Relaxed structures: Mo2CrN3

In Mo2CrN3, every Cr atom was replaced by Ti, Ru or W. Each began in the structure of Mo2CrN3, and the atoms and the lattice relaxed within its symmetry.

Mo2CrN3 (P-6m2), relaxed in r2SCAN (VASP):
{"group": "P-6m2", "cell": {"a": 2.82, "c": 8.24}, "sites": [["Cr", "1a", 0, 0, 0], ["Mo", "2g", 0, 0, 0.3258], ["N", "1f", "2/3", "1/3", 0.5], ["N", "2i", "2/3", "1/3", 0.1561]]}

Mo2TiN3 (P-6m2), relaxed in PBEsol (GPAW):
{"group": "P-6m2", "cell": {"a": 2.846, "c": 8.326}, "sites": [["Mo", "2g", 0, 0, 0.3313], ["N", "1f", "2/3", "1/3", 0.5], ["N", "2i", "2/3", "1/3", 0.1691], ["Ti", "1a", 0, 0, 0]]}

Mo2TiN3 (P-6m2), relaxed in r2SCAN (VASP):
{"group": "P-6m2", "cell": {"a": 2.87, "c": 8.372}, "sites": [["Mo", "2g", 0, 0, 0.3313], ["N", "1f", "2/3", "1/3", 0.5], ["N", "2i", "2/3", "1/3", 0.1702], ["Ti", "1a", 0, 0, 0]]}

Mo2RuN3 (P-6m2), unstable to distortion according to a learned potential, relaxed in r2SCAN (VASP):
{"group": "P-6m2", "cell": {"a": 2.853, "c": 8.63}, "sites": [["Mo", "2g", 0, 0, 0.3354], ["N", "1f", "2/3", "1/3", 0.5], ["N", "2i", "2/3", "1/3", 0.1893], ["Ru", "1a", 0, 0, 0]]}

Mo2WN3 (P-6m2), relaxed in r2SCAN (VASP):
{"group": "P-6m2", "cell": {"a": 2.861, "c": 8.586}, "sites": [["Mo", "2g", 0, 0, 0.3347], ["N", "1f", "2/3", "1/3", 0.5], ["N", "2i", "2/3", "1/3", 0.1604], ["W", "1a", 0, 0, 0]]}

Mo2WN3 (P-6m2), held on the lattice of Mo2CrN3, relaxed in PBEsol (GPAW):
{"group": "P-6m2", "cell": {"a": 2.797, "c": 8.198}, "sites": [["Mo", "2g", 0, 0, 0.3348], ["N", "1f", "2/3", "1/3", 0.5], ["N", "2i", "2/3", "1/3", 0.1636], ["W", "1a", 0, 0, 0]]}

Mo2WN3 (P-6m2), held on the lattice of Mo2CrN3, relaxed in r2SCAN (VASP):
{"group": "P-6m2", "cell": {"a": 2.82, "c": 8.24}, "sites": [["Mo", "2g", 0, 0, 0.3346], ["N", "1f", "2/3", "1/3", 0.5], ["N", "2i", "2/3", "1/3", 0.1632], ["W", "1a", 0, 0, 0]]}
